Computed properties of Sc2CoIn8 (P4/mmm)

Sc2CoIn8 was modelled from Sc2NiIn8 (P4/mmm) by replacing Ni by Co.

Method
We optimised the atoms and lattice with plane-wave r2SCAN in our DFT code, keeping the symmetry. For comparison we relaxed it with the hybrid HSE06 (our DFT code), PBEsol (our DFT code) and the machine-learned potential MACE-MPA-0.

Computing times, on virtual CPUs of a shared AMD EPYC server
Method | k-points | One run
r2SCAN (our DFT code) | 7×7×3 | 56 s on 1 CPU
r2SCAN (VASP) | 7×7×3 | not given
PBEsol (our DFT code) | 7×7×3 | 27 s on 1 CPU
r2SCAN+rVV10 (our DFT code) | 7×7×3 | 36 s on 1 CPU
HSE06 (our DFT code) | 7×7×3 | 74 s on 6 CPUs
MACE-MPA-0 | n/a | under 1 s on 1 CPU
PBEsol+DMFT (w2dynamics) | 8×8×4 | not given
One run is the wall time to compute the 11-atom cell from scratch, at fixed geometry with those k-points, plus any analysis of its bands, orbitals and charges, which differs between methods. DMFT's k-points and times are for primitive cells, which can have fewer atoms, and one run covers its bands and all the iterations of its loop.

The properties listed below are for a state with no moment on Co. HSE06 tends to make a metal's bands too wide and its moments too large, so a GGA is often nearer to measurement. The density of states is a broadened average over interpolated bands, and can be 20% or more from the value at the Fermi level itself.

Properties
Property | r2SCAN | HSE06 | PBEsol | MACE-MPA-0
Formation energy (eV/atom) | −0.299 | −0.236 | −0.287 | −0.236
Volume per atom (Å³) | 21.56 | 21.55 | 21.05 | 22.29
Bulk modulus (GPa) | n/a | n/a | 74 | 65
Density of states within 0.4 eV of E_F (states/eV per atom) | 0.42 | 0.36 | 0.44 | n/a
Shear modulus (GPa) | n/a | n/a | 33 | 28
Debye temperature from elasticity (K) | n/a | n/a | 249 | 234
Highest phonon at Γ (cm⁻¹) | n/a | n/a | 214 | 189

It has no band gap in r2SCAN. It has none in HSE06 either. Dynamical mean-field theory (PBEsol+DMFT in w2dynamics; U = 7.3 eV and J = 0.88 eV on Co d) describes the paramagnet at 600 K. Such results depend on U and J. The paramagnet is a Fermi liquid. It has a mass enhancement of 1.1 and no large unscreened d moment.

Stability
At 0 K, PBEsol finds no imaginary vibration at the zone centre.

Structure
The crystal is tetragonal, P4/mmm (No. 123), with a = 4.480 Å, c = 11.818 Å. Its sites are Sc 2g (0, 0, 0.3086); Co 1a (0, 0, 0); In 2e (0, 1/2, 1/2), 2h (1/2, 1/2, 0.3083), 4i (0, 1/2, 0.1224).